Relaxed structures: RuNiPt4

Superlattices of RuNiPt4 and RuPt4Au were built with (001) interfaces. Each has n planes of Ni and then n of Au, and n was varied. Indices refer to the conventional cell of the ordered crystal (Amm2). Each stands free: its atoms and lattice relaxed, so the two kinds of layer share one in-plane lattice. The two pure crystals are given unstrained, in the same structure.

RuNiPt4 (Amm2), spin-polarized, relaxed in PBEsol:
{"group": "Amm2", "cell": {"a": 4.475, "b": 2.706, "c": 14.006}, "sites": [["Ni", "2a", 0, 0, 0.3362], ["Pt", "2a", 0, 0, 0.6729], ["Pt", "2a", 0, 0, 0.9985], ["Pt", "2b", 0.5, 0, 0.4476], ["Pt", "2b", 0.5, 0, 0.7796], ["Ru", "2b", 0.5, 0, 0.1143]]}

Ru2NiPt8Au (Pmm2), 1 + 1 superlattice, spin-polarized, relaxed in r2SCAN (doubtful):
{"group": "Pmm2", "cell": {"a": 2.741, "b": 4.584, "c": 14.377}, "sites": [["Au", "1a", 0, 0, 0.3387], ["Ni", "1c", 0.5, 0, 0.8364], ["Pt", "1a", 0, 0, 0.6807], ["Pt", "1a", 0, 0, 0.9904], ["Pt", "1b", 0, 0.5, 0.4518], ["Pt", "1b", 0, 0.5, 0.7814], ["Pt", "1c", 0.5, 0, 0.1617], ["Pt", "1c", 0.5, 0, 0.5126], ["Pt", "1d", 0.5, 0.5, 0.2714], ["Pt", "1d", 0.5, 0.5, 0.9466], ["Ru", "1b", 0, 0.5, 0.1088], ["Ru", "1d", 0.5, 0.5, 0.6176]]}

Ru2NiPt8Au (Pmm2), 2 + 2 superlattice, spin-polarized, relaxed in PBEsol:
{"group": "Pmm2", "cell": {"a": 2.723, "b": 4.525, "c": 28.517}, "sites": [["Au", "1a", 0, 0, 0.1654], ["Au", "1c", 0.5, 0, 0.4227], ["Ni", "1a", 0, 0, 0.6717], ["Ni", "1c", 0.5, 0, 0.9145], ["Pt", "1a", 0, 0, 0.3347], ["Pt", "1a", 0, 0, 0.5096], ["Pt", "1a", 0, 0, 0.8354], ["Pt", "1a", 0, 0, 0.9926], ["Pt", "1b", 0, 0.5, 0.2235], ["Pt", "1b", 0, 0.5, 0.3883], ["Pt", "1b", 0, 0.5, 0.7259], ["Pt", "1b", 0, 0.5, 0.8878], ["Pt", "1c", 0.5, 0, 0.0768], ["Pt", "1c", 0.5, 0, 0.2521], ["Pt", "1c", 0.5, 0, 0.593], ["Pt", "1c", 0.5, 0, 0.7504], ["Pt", "1d", 0.5, 0.5, 0.1328], ["Pt", "1d", 0.5, 0.5, 0.4795], ["Pt", "1d", 0.5, 0.5, 0.6435], ["Pt", "1d", 0.5, 0.5, 0.9703], ["Ru", "1b", 0, 0.5, 0.0517], ["Ru", "1b", 0, 0.5, 0.5623], ["Ru", "1d", 0.5, 0.5, 0.3067], ["Ru", "1d", 0.5, 0.5, 0.8072]]}

Ru2NiPt8Au (Pmm2), 2 + 2 superlattice, spin-polarized, relaxed in r2SCAN (doubtful):
{"group": "Pmm2", "cell": {"a": 2.741, "b": 4.588, "c": 28.733}, "sites": [["Au", "1a", 0, 0, 0.1661], ["Au", "1c", 0.5, 0, 0.4226], ["Ni", "1a", 0, 0, 0.6715], ["Ni", "1c", 0.5, 0, 0.9149], ["Pt", "1a", 0, 0, 0.3351], ["Pt", "1a", 0, 0, 0.5094], ["Pt", "1a", 0, 0, 0.8361], ["Pt", "1a", 0, 0, 0.9919], ["Pt", "1b", 0, 0.5, 0.2231], ["Pt", "1b", 0, 0.5, 0.3884], ["Pt", "1b", 0, 0.5, 0.7258], ["Pt", "1b", 0, 0.5, 0.888], ["Pt", "1c", 0.5, 0, 0.0777], ["Pt", "1c", 0.5, 0, 0.2526], ["Pt", "1c", 0.5, 0, 0.5935], ["Pt", "1c", 0.5, 0, 0.7492], ["Pt", "1d", 0.5, 0.5, 0.1329], ["Pt", "1d", 0.5, 0.5, 0.4788], ["Pt", "1d", 0.5, 0.5, 0.6433], ["Pt", "1d", 0.5, 0.5, 0.9707], ["Ru", "1b", 0, 0.5, 0.0517], ["Ru", "1b", 0, 0.5, 0.5616], ["Ru", "1d", 0.5, 0.5, 0.306], ["Ru", "1d", 0.5, 0.5, 0.8071]]}

RuPt4Au (Amm2), relaxed in r2SCAN:
{"group": "Amm2", "cell": {"a": 4.622, "b": 2.748, "c": 14.563}, "sites": [["Au", "2a", 0, 0, 0.3385], ["Pt", "2a", 0, 0, 0.0068], ["Pt", "2a", 0, 0, 0.6675], ["Pt", "2b", 0.5, 0, 0.451], ["Pt", "2b", 0.5, 0, 0.7725], ["Ru", "2b", 0.5, 0, 0.1129]]}
